Monoclinic AgGaSSe from first principles

This crystal was derived from CuGaSSe (I212121; itself made from CuGaSe2 by substitution) by replacing Cu by Ag, then rearranging the S and Se atoms into a pattern of space group C2.

PBE: plane-wave DFT (GPAW), gave the structure
HSE06: hybrid DFT (VASP), at the PBE geometry
PET-OMAD-S: machine-learned potential, relaxed for itself

Computing times, on virtual CPUs of a shared server
Method | k-points | One run
PBE (GPAW) | 4×4×3 | 2.5 min on 4 CPUs
r2SCAN (VASP) | 4×4×3 | not given
HSE06 (VASP) | 2×2×2 | not given
PET-OMAD-S | n/a | under 1 s on 1 CPU
One run is the wall time to compute the 16-atom cell from scratch, at fixed geometry with those k-points, plus any analysis of its bands, orbitals and charges, which differs between methods.

The formation energy's elemental references include the S8 molecule.

The crystal is monoclinic, C2 (No. 5), with a = 8.371 Å, b = 10.971 Å, c = 8.373 Å, β = 90.0°. Its sites are S 4c (0.020, 0.3724, 0.736), 4c (0.268, 0.1259, 0.020); Se 4c (0.011, 0.8783, 0.233), 4c (0.237, 0.1237, 0.490); Ag 4c (0.233, 0.4991, 0.234), 2b (0, 0.7537, 1/2), 2a (0, 0.2464, 0); Ga 4c (0.255, 0.0003, 0.246), 2b (0, 0.2560, 1/2), 2a (0, 0.7443, 0). Ga has 2 S at 2.34 to 2.36 and 2 Se at 2.44 to 2.46 Å.

Property | Method and value
Band gap (eV) | PBE gives 0.50, HSE06 gives 1.57
Formation energy (eV/atom) | PBE gives −0.479, PET-OMAD-S gives −0.460
Volume per atom (Å³) | PBE gives 24.03, PET-OMAD-S gives 22.58
Bulk modulus (GPa) | PET-OMAD-S gives 61
Harmonic-mean electron mass (m_e) | PBE gives 0.084
Harmonic-mean hole mass (m_e) | PBE gives 0.23

In PBE the gap is direct in this ordered cell; the valence edge is mainly Ag d and Se p.

At 0 K, PET-OMAD-S finds no imaginary vibration in a supercell of 64 atoms. In PBE another ordering, of space group P1, lies 4 meV/atom lower.